Trigonal Cu4Al3 from first principles

The starting structure is a calculated one from the Alexandria database (agm003290190).

Method
PBEsol: plane-wave DFT (our DFT code), gave the structure
PET-OMat-S: machine-learned potential, relaxed for itself
r2SCAN: meta-GGA DFT (our DFT code), relaxed for itself
HSE06: hybrid DFT (our DFT code), relaxed for itself

Computing times, on virtual CPUs of a shared AMD EPYC server
Method | k-points | One run
PBEsol (our DFT code) | 7×7×7 | 59 s on 1 CPU
MN15-L (VASP) | 7×7×7 | not given
r2SCAN (our DFT code) | 7×7×7 | 58 s on 1 CPU
HSE06 (our DFT code) | 7×7×7 | 74 s on 12 CPUs
PET-OMat-S | n/a | under 1 s on 1 CPU
One run is the wall time to compute the 14-atom cell from scratch, at fixed geometry with those k-points, plus any analysis of its bands, orbitals and charges, which differs between methods.

HSE06 tends to make a metal's bands too wide and its moments too large, so a GGA is often nearer to measurement. The density of states is a broadened average over interpolated bands, and can be 20% or more from the value at the Fermi level itself.

Structure
The crystal is trigonal (R-3). Its primitive cell in extended XYZ format, in Å:
14
Lattice="5.4808 3.1643 1.6913 -5.4808 3.1643 1.6913 0 -6.3287 1.6913" pbc="T T T"
Al 2.294 0.453 1.616
Al -2.294 -0.453 3.458
Al -0.755 -2.213 1.616
Al 0.755 2.213 3.458
Al -1.539 1.76 1.616
Al 1.539 -1.76 3.458
Cu 0 0 0
Cu 0 0 2.537
Cu -3.066 -2.689 2.478
Cu 3.066 2.689 2.596
Cu -0.796 4 2.478
Cu 0.796 -4 2.596
Cu 3.862 -1.311 2.478
Cu -3.862 1.311 2.596

Properties
Formation energy (eV/atom): PBEsol gives −0.202, PET-OMat-S gives −0.197, r2SCAN gives −0.215, HSE06 gives −0.209
Bulk modulus (GPa): PBEsol gives 138, PET-OMat-S gives 122, r2SCAN gives 142
Density of states within 0.4 eV of E_F (states/eV per atom): PBEsol gives 0.19, r2SCAN gives 0.17, HSE06 gives 0.14
Shear modulus (GPa): PBEsol gives 38, PET-OMat-S gives 26, r2SCAN gives 49

Stability
At 0 K, PBEsol finds no imaginary vibration at the zone centre.